Zr4Ti3Al5V4 (I4mm)

Zr4Ti3Al5V4 was modelled from ZrTi2Mo (P4/mmm) by replacing Mo by V, then replacing 62.5% of the Ti by Mn in an ordered pattern, then replacing Mn by Al.

Method
Structure relaxed by PBEsol in the program VASP. Also run on that structure: r2SCAN (GPAW). Relaxed separately: the machine-learned potential PET-OMat-S.

Computing times, on virtual CPUs of a shared Intel Xeon server
Method | k-points | One run
PBEsol (VASP) | 6×6×6 | not given
TM (VASP) | 6×6×6 | not given
r2SCAN (GPAW) | 6×6×6 | 35 min on 8 CPUs
PET-OMat-S | n/a | under 1 s on 1 CPU
One run is the wall time to compute the 16-atom cell from scratch, at fixed geometry with those k-points, plus any analysis of its bands, orbitals and charges, which differs between methods.

The cell's proportions changed by 26% as it relaxed. The density of states is a broadened average over interpolated bands, and can be 20% or more from the value at the Fermi level itself.

Structure
The crystal is tetragonal, I4mm (No. 107), with a = 5.914 Å, c = 15.241 Å. Its sites are Al 2a (0, 0, 0.3786), 2a (0, 0, 0.9018), 2a (0, 0, 0.6215), 4b (0, 1/2, 0.1069); Ti 4b (0, 1/2, 0.3949), 2a (0, 0, 0.1000); Zr 8c (0.249, 0.249, 0.2489); V 8c (0.222, 0.222, 0.4997).

Properties
Property | Method and value
Formation energy (eV/atom) | PBEsol gives −0.190, PET-OMat-S gives −0.187
Volume per atom (Å³) | PBEsol gives 16.66, PET-OMat-S gives 17.21
Bulk modulus (GPa) | PET-OMat-S gives 110
Density of states within 0.4 eV of E_F (states/eV per atom) | PBEsol gives 1.06, r2SCAN gives 0.95

It has no band gap in PBEsol, and the states at the Fermi level are mainly V d, Ti d and Zr d.

Stability
At 0 K, PET-OMat-S finds no imaginary vibration in a supercell of 64 atoms.